Relaxed structures: Re3B

In Re3B, every B atom was replaced by C, Al or Ga. Each began in the structure of Re3B, and the atoms and the lattice relaxed within its symmetry.

Re3B (Cmcm), unstable to distortion according to a learned potential, relaxed in LDA (GPAW):
{"group": "Cmcm", "cell": {"a": 2.863, "b": 9.26, "c": 7.223}, "sites": [["B", "4c", 0, 0.2545, 0.25], ["Re", "4c", 0, 0.4247, 0.75], ["Re", "8f", 0, 0.1331, 0.5648]]}

Re3C (Cmcm), relaxed in r2SCAN (VASP):
{"group": "Cmcm", "cell": {"a": 2.793, "b": 9.27, "c": 7.604}, "sites": [["C", "4c", 0, 0.2684, 0.75], ["Re", "4c", 0, 0.4108, 0.25], ["Re", "8f", 0, 0.1241, 0.0791]]}

Re3C (Cmcm), relaxed in PBEsol (VASP):
{"group": "Cmcm", "cell": {"a": 2.785, "b": 9.231, "c": 7.566}, "sites": [["C", "4c", 0, 0.268, 0.25], ["Re", "4c", 0, 0.4113, 0.75], ["Re", "8f", 0, 0.1253, 0.5781]]}

Re3Al (Cmcm), relaxed in PBEsol (VASP):
{"group": "Cmcm", "cell": {"a": 2.804, "b": 11.056, "c": 7.532}, "sites": [["Al", "4c", 0, 0.2457, 0.75], ["Re", "4c", 0, 0.4584, 0.25], ["Re", "8f", 0, 0.1131, 0.0433]]}

Re3Ga (Cmcm), relaxed in PBEsol (VASP):
{"group": "Cmcm", "cell": {"a": 2.802, "b": 11.324, "c": 7.396}, "sites": [["Ga", "4c", 0, 0.2436, 0.25], ["Re", "4c", 0, 0.4549, 0.75], ["Re", "8f", 0, 0.1096, 0.5501]]}

Re3Ga (Cmcm), relaxed in LDA (GPAW):
{"group": "Cmcm", "cell": {"a": 2.785, "b": 11.278, "c": 7.339}, "sites": [["Ga", "4c", 0, 0.2437, 0.75], ["Re", "4c", 0, 0.4547, 0.25], ["Re", "8f", 0, 0.1092, 0.0502]]}

Re3C (Cmcm), held on the lattice of Re3B, relaxed in r2SCAN (VASP):
{"group": "Cmcm", "cell": {"a": 2.9, "b": 9.355, "c": 7.282}, "sites": [["C", "4c", 0, 0.2653, 0.25], ["Re", "4c", 0, 0.4116, 0.75], ["Re", "8f", 0, 0.1257, 0.5755]]}

Re3C (Cmcm), held on the lattice of Re3B, relaxed in PBEsol (VASP):
{"group": "Cmcm", "cell": {"a": 2.885, "b": 9.337, "c": 7.272}, "sites": [["C", "4c", 0, 0.2651, 0.75], ["Re", "4c", 0, 0.4119, 0.25], ["Re", "8f", 0, 0.1267, 0.0749]]}
